Relaxed structures: Nb2WCN2

In Nb2WCN2, every W atom was replaced by Mo or Ta. Each began in the structure of Nb2WCN2, and the atoms and the lattice relaxed within its symmetry.

Nb2WCN2 (P3m1), relaxed in PBEsol (VASP):
{"group": "P3m1", "cell": {"a": 2.924, "c": 8.567}, "sites": [["C", "1a", 0, 0, 0.3241], ["N", "1a", 0, 0, 0.0047], ["N", "1a", 0, 0, 0.6701], ["Nb", "1b", "1/3", "2/3", 0.4994], ["Nb", "1b", "1/3", "2/3", 0.8344], ["W", "1b", "1/3", "2/3", 0.1673]]}

Nb2WCN2 (P3m1), relaxed in PBE (CP2K):
{"group": "P3m1", "cell": {"a": 2.944, "c": 8.634}, "sites": [["C", "1a", 0, 0, 0.3227], ["N", "1a", 0, 0, 0.0065], ["N", "1a", 0, 0, 0.6702], ["Nb", "1b", "1/3", "2/3", 0.4986], ["Nb", "1b", "1/3", "2/3", 0.8345], ["W", "1b", "1/3", "2/3", 0.1676]]}
